Orthorhombic CoPtCu2 from first principles

CoPtCu2 was built from CoPtNi2 (Pmmm; itself made from FePt by substitution) by replacing Ni by Cu.

PBEsol: plane-wave DFT (VASP), gave the structure
SevenNet-0: machine-learned potential, relaxed for itself
r2SCAN: meta-GGA DFT (VASP), at the PBEsol geometry

Computing times, on virtual CPUs of a shared server
Method | k-points | One run
PBEsol (VASP) | 15×11×7 | 3.8 min on 1 CPU
r2SCAN (VASP) | 15×11×7 | 4.3 min on 6 CPUs
SevenNet-0 | n/a | under 1 s on 1 CPU
One run is the wall time to compute the 4-atom cell from scratch, at fixed geometry with those k-points, plus any analysis of its bands, orbitals and charges, which differs between methods.

The plasma energy is the unscreened one, from the bands' slopes on the Fermi surface, which was sampled on a fine grid of its own, and not on the k-mesh. It is not the plasmon's energy, which is shifted by transitions between bands. Among metals that have been measured, Drude fits to optical data mostly come within 10% of such values for simple and noble metals. They are up to about 40% lower for transition metals and their compounds, and lower still for strongly correlated ones. The mean over directions is a root mean square. Spin-orbit coupling can matter with Pt: in tests on metals with 5d elements, it lowered the plasma energy by 5% typically and 17% at most. Bulk CoPtCu2 was computed with parallel spins. At its relaxed geometry under PBEsol, the lower of two antiparallel starts ends about 20 meV per magnetic atom higher, and no other order was tried.

Property | Method and value
Formation energy (eV/atom) | PBEsol gives 0.061, SevenNet-0 gives 0.001
Spin moment per atom (μB) | PBEsol gives 0.51, r2SCAN gives 0.57
Volume per atom (Å³) | PBEsol gives 12.23, SevenNet-0 gives 12.96
Drude plasma energy (mean over directions), in eV | PBEsol gives 5.64

It has no band gap in PBEsol.

At 0 K, SevenNet-0 finds no imaginary vibration in a supercell of 64 atoms. In PBEsol it is unstable against its elements.

The crystal is orthorhombic (Pmmm). Its primitive cell in fractional coordinates:
a, b, c = 2.642, 3.563, 5.195 Å; α, β, γ = 90°, 90°, 90°
Co 0.5 0.5 0.5
Cu 0 0 0.7365
Cu 0 0 0.2635
Pt 0.5 0.5 0